Relaxed structures: W3S2Se2Te2

The S and Te atoms of W3S2Se2Te2 were arranged in different patterns on the sites that they share. All patterns used one cell of 18 atoms with 8 of these sites, and the atoms and the lattice relaxed.

W3S2Se2Te2 (P3m1), P3m1 order with 0% unlike pairs, relaxed in r2SCAN+D3(BJ) (VASP):
{"group": "P3m1", "cell": {"a": 3.322, "c": 20.456}, "sites": [["S", "1a", 0, 0, 0.2836], ["S", "1a", 0, 0, 0.4315], ["Se", "1c", "2/3", "1/3", 0.5847], ["Se", "1c", "2/3", "1/3", 0.7468], ["Te", "1a", 0, 0, 0.0947], ["Te", "1a", 0, 0, 0.9101], ["W", "1a", 0, 0, 0.6657], ["W", "1c", "2/3", "1/3", 0.0024], ["W", "1c", "2/3", "1/3", 0.3575]]}

W3S2Se2Te2 (P3m1), P3m1 order with 0% unlike pairs, relaxed in rev-vdW-DF2 (VASP):
{"group": "P3m1", "cell": {"a": 3.326, "c": 20.477}, "sites": [["S", "1b", "1/3", "2/3", 0.5675], ["S", "1b", "1/3", "2/3", 0.7166], ["Se", "1a", 0, 0, 0.2523], ["Se", "1a", 0, 0, 0.4162], ["Te", "1b", "1/3", "2/3", 0.0913], ["Te", "1b", "1/3", "2/3", 0.9048], ["W", "1a", 0, 0, 0.6421], ["W", "1a", 0, 0, 0.998], ["W", "1b", "1/3", "2/3", 0.3343]]}

W3S2Se2Te2 (P3m1), P3m1 order with 8% unlike pairs, relaxed in r2SCAN+D3(BJ) (VASP):
{"group": "P3m1", "cell": {"a": 3.328, "c": 20.332}, "sites": [["S", "1a", 0, 0, 0.081], ["S", "1a", 0, 0, 0.4352], ["Se", "1c", "2/3", "1/3", 0.5875], ["Se", "1c", "2/3", "1/3", 0.7503], ["Te", "1a", 0, 0, 0.2687], ["Te", "1a", 0, 0, 0.9146], ["W", "1a", 0, 0, 0.669], ["W", "1c", "2/3", "1/3", 0.0083], ["W", "1c", "2/3", "1/3", 0.3625]]}

W3S2Se2Te2 (P3m1), P3m1 order with 8% unlike pairs, relaxed in rev-vdW-DF2 (VASP):
{"group": "P3m1", "cell": {"a": 3.332, "c": 20.351}, "sites": [["S", "1a", 0, 0, 0.5639], ["S", "1a", 0, 0, 0.9187], ["Se", "1c", "2/3", "1/3", 0.2485], ["Se", "1c", "2/3", "1/3", 0.4132], ["Te", "1a", 0, 0, 0.0868], ["Te", "1a", 0, 0, 0.7319], ["W", "1a", 0, 0, 0.3307], ["W", "1c", "2/3", "1/3", 0.6372], ["W", "1c", "2/3", "1/3", 0.992]]}

W3S2Se2Te2 (P3m1), P3m1 order with 4% unlike pairs, unstable to distortion according to a learned potential, relaxed in r2SCAN+D3(BJ) (VASP):
{"group": "P3m1", "cell": {"a": 3.325, "c": 40.89}, "sites": [["S", "1b", "1/3", "2/3", 0.0466], ["S", "1b", "1/3", "2/3", 0.1351], ["S", "1b", "1/3", "2/3", 0.209], ["S", "1b", "1/3", "2/3", 0.7245], ["Se", "1a", 0, 0, 0.2856], ["Se", "1a", 0, 0, 0.3666], ["Se", "1a", 0, 0, 0.8007], ["Se", "1a", 0, 0, 0.8817], ["Te", "1b", "1/3", "2/3", 0.4483], ["Te", "1b", "1/3", "2/3", 0.5406], ["Te", "1b", "1/3", "2/3", 0.6417], ["Te", "1b", "1/3", "2/3", 0.9638], ["W", "1a", 0, 0, 0.0105], ["W", "1a", 0, 0, 0.1721], ["W", "1a", 0, 0, 0.4945], ["W", "1a", 0, 0, 0.6883], ["W", "1b", "1/3", "2/3", 0.3261], ["W", "1b", "1/3", "2/3", 0.8412]]}

W3S2Se2Te2 (P3m1), P3m1 order with 4% unlike pairs, unstable to distortion according to a learned potential, relaxed in rev-vdW-DF2 (VASP):
{"group": "P3m1", "cell": {"a": 3.329, "c": 40.934}, "sites": [["S", "1b", "1/3", "2/3", 0.0468], ["S", "1b", "1/3", "2/3", 0.1349], ["S", "1b", "1/3", "2/3", 0.2095], ["S", "1b", "1/3", "2/3", 0.7252], ["Se", "1a", 0, 0, 0.2851], ["Se", "1a", 0, 0, 0.367], ["Se", "1a", 0, 0, 0.8005], ["Se", "1a", 0, 0, 0.8824], ["Te", "1b", "1/3", "2/3", 0.4474], ["Te", "1b", "1/3", "2/3", 0.5407], ["Te", "1b", "1/3", "2/3", 0.6416], ["Te", "1b", "1/3", "2/3", 0.9632], ["W", "1a", 0, 0, 0.0103], ["W", "1a", 0, 0, 0.1722], ["W", "1a", 0, 0, 0.4941], ["W", "1a", 0, 0, 0.6886], ["W", "1b", "1/3", "2/3", 0.3261], ["W", "1b", "1/3", "2/3", 0.8415]]}
